Crystal record: Fe2TlTe3 (Cmcm)

This crystal was modelled from Fe2TlS3 (Cmcm) by replacing S by Te.

PBEsol: plane-wave DFT (VASP), gave the structure
MACE-MPA-0: machine-learned potential, relaxed for itself
r2SCAN: meta-GGA DFT (VASP), at the PBEsol geometry

Computing times, on virtual CPUs of a shared Intel Xeon server
Method | k-points | One run
PBEsol (VASP) | 5×5×6 | not given
r2SCAN (VASP) | 5×5×6 | not given
v2-sregTM (VASP) | 5×5×6 | not given
MACE-MPA-0 | n/a | under 1 s on 1 CPU
PBEsol+DMFT (w2dynamics) | 8×4×4 | 14 min on 8 CPUs
One run is the wall time to compute the 12-atom cell from scratch, at fixed geometry with those k-points, plus any analysis of its bands, orbitals and charges, which differs between methods. DMFT's k-points and times are for primitive cells, which can have fewer atoms, and one run covers its bands and all the iterations of its loop.

A machine-learned potential finds that this structure, once disturbed, distorts and gains at least 9 meV per atom. The density of states is a broadened average over interpolated bands, and can be 20% or more from the value at the Fermi level itself. Bulk Fe2TlTe3 was computed with parallel spins. At its relaxed geometry under PBEsol, one antiparallel start ends about 25 meV per magnetic atom higher, and no other order was tried.

Property | PBEsol | MACE-MPA-0 | r2SCAN
Formation energy (eV/atom) | −0.015 | −0.075 | n/a
Spin moment per atom (μB) | 0.58 | n/a | 0.96
Volume per atom (Å³) | 25.14 | 28.25 | n/a
Density of states within 0.4 eV of E_F (states/eV per atom) | 0.78 | n/a | 0.52

It has no band gap in PBEsol, and the states at the Fermi level are mainly Fe d. The hybrid HSE06 in the program VASP has no result, as it failed a test of convergence. Dynamical mean-field theory (PBEsol+DMFT in w2dynamics; U = 7.2 eV and J = 0.82 eV on Fe d; a static U of 2 eV on Te p) describes the paramagnet at 600 K. Such results depend on U and J, and some true Mott insulators stay metals. The paramagnet is a bad metal, in which d electrons of Fe scatter too strongly to form quasiparticles, so it has no mass enhancement. It has unscreened d moments of up to 2.5 μB.

At 0 K, MACE-MPA-0 finds a vibration that is very soft or unstable.

The crystal is orthorhombic (Cmcm). Its primitive cell in POSCAR format:
Fe2TlTe3
1.0
4.9016 -6.12 0
4.9016 6.12 0
0 0 5.029
Te Fe Tl
6 4 2
Direct
0.3532 0.6468 0.75
0.6468 0.3532 0.25
0.3589 0.097 0.75
0.6411 0.903 0.25
0.097 0.3589 0.25
0.903 0.6411 0.75
0.3754 0.3754 0.5
0.6246 0.6246 0.5
0.6246 0.6246 0
0.3754 0.3754 0
0.9 0.1 0.75
0.1 0.9 0.25